Mn3Fe4Co (P2/m)

The starting structure is that of Fe (Im-3m), with 3/8 of the Fe replaced by Mn and 1/8 of the Fe replaced by Co in one ordered arrangement.

Method
We optimised the atoms and lattice with plane-wave PBEsol in VASP, keeping the symmetry. We then ran BEEF-vdW (VASP) on the result. For comparison we relaxed it with the machine-learned potential MACE-MPA-0.

Computing times, on virtual CPUs of a shared Intel Xeon server
Method | k-points | One run
PBEsol (VASP) | 17×10×5 | not given
BEEF-vdW (VASP) | 17×10×5 | not given
r2SCAN (VASP) | 17×10×5 | not given
MACE-MPA-0 | n/a | under 1 s on 1 CPU
PBEsol+DMFT (w2dynamics) | 14×10×4 | 13 min on 16 CPUs
One run is the wall time to compute the 8-atom cell from scratch, at fixed geometry with those k-points, plus any analysis of its bands, orbitals and charges, which differs between methods. DMFT's k-points and times are for primitive cells, which can have fewer atoms, and one run covers its bands and all the iterations of its loop.

The formation energy's elemental references include antiferromagnetic fcc Mn. BEEF-vdW is a GGA with nonlocal correlation for dispersion forces, fitted with surface chemistry in mind. The density of states is a broadened average over interpolated bands, and can be 20% or more from the value at the Fermi level itself. The spins were started parallel, and another order may lie lower.

Properties
Property | PBEsol | MACE-MPA-0 | BEEF-vdW
Formation energy (eV/atom) | 0.083 | 0.056 | n/a
Spin moment per atom (μB) | 1.66 | n/a | 1.74
Volume per atom (Å³) | 10.74 | 11.41 | n/a
Bulk modulus (GPa) | n/a | 119 | n/a
Density of states at E_F (states/eV per atom) | 1.41 | n/a | 1.29

It has no band gap in PBEsol, and the states at the Fermi level are mainly Mn d and Fe d. The force field MEAM disagrees on the bulk modulus, giving 167 GPa. Dynamical mean-field theory (PBEsol+DMFT in w2dynamics; U = 7.3 eV and J = 0.88 eV on Co d; U = 6.6 eV and J = 0.82 eV on Fe d; U = 6 eV and J = 0.76 eV on Mn d) describes the paramagnet at 600 K. Such results depend on U and J. The paramagnet is a bad metal, in which d electrons of Fe scatter too strongly to form quasiparticles, so it has no mass enhancement. It has unscreened d moments of up to 1.7 μB.

Stability
At 0 K, MACE-MPA-0 finds no imaginary vibration in a supercell of 64 atoms. In PBEsol it is unstable against its elements.

Structure
The crystal is monoclinic (P2/m). Its primitive cell in extended XYZ format, in Å:
8
Lattice="2.3966 0 -0.0016 0 3.9619 0 -0.805 0 9.0484" pbc="T T T"
Mn 1.592 1.981 2.296
Mn 0.796 1.981 4.523
Mn -0.001 1.981 6.751
Fe 0.795 0 7.909
Fe 0.797 0 1.138
Fe -0.005 0 3.396
Fe 1.596 0 5.651
Co 0 1.981 0